Ir4CoNi5Cu2 (P1)

Ir4CoNi5Cu2 was built from Ir2Co3Cu (Cm; itself made from Co by substitution) by replacing 83.3% of the Co by Ni in an ordered pattern.

Method
The geometry is from PBEsol (420 eV cutoff). Values from the machine-learned potential SevenNet-l3i5 and r2SCAN follow a separate relaxation.

Computing times, on virtual CPUs of a shared Intel Xeon (Granite Rapids) server
Method | k-points | One run
PBEsol | 6×7×5 | 2.8 min on 16 CPUs
r2SCAN | 6×7×5 | 4.2 min on 16 CPUs
SevenNet-l3i5 | n/a | 1 s on 1 CPU
One run is the wall time to compute the 12-atom cell from scratch, at fixed geometry with those k-points, plus any analysis of its bands, orbitals and charges, which differs between methods.

In a related crystal, the spin moment per atom still moved on a denser k-mesh. Bulk Ir4CoNi5Cu2 was computed with parallel spins. At its relaxed geometry under PBEsol, one antiparallel start ends within 15 meV per magnetic atom, so the true order is left open.

Structure
The crystal is triclinic (P1). Its primitive cell in POSCAR format:
Ir4CoNi5Cu2
1.0
-4.7305 1.317 0.0299
0 5.2683 0.0008
1.6334 2.6332 -5.7818
Ni Co Cu Ir
5 1 2 4
Direct
0.6116 0.6603 0.3718
0.611 0.1626 0.3711
0.387 0.338 0.6302
0.9498 0.1663 0.6886
0.9476 0.6696 0.6898
0.3916 0.8376 0.6304
0.0503 0.8286 0.3169
0.0495 0.3303 0.3154
0.7178 0.3402 0.9589
0.7175 0.8421 0.9593
0.2837 0.6628 0.0325
0.2827 0.1616 0.0351

Properties
Property | Method and value
Formation energy (eV/atom) | PBEsol gives 0.083, SevenNet-l3i5 gives 0.086
Spin moment per atom (μB) | PBEsol gives 0.41, r2SCAN gives 0.63
Volume per atom (Å³) | PBEsol gives 11.99, SevenNet-l3i5 gives 12.41
Bulk modulus (GPa) | SevenNet-l3i5 gives 229

It has no band gap in PBEsol, and the states at the Fermi level are mainly Ni d and Ir d.

Stability
At 0 K, SevenNet-l3i5 finds no imaginary vibration in a supercell of 48 atoms. In PBEsol it is unstable against its elements.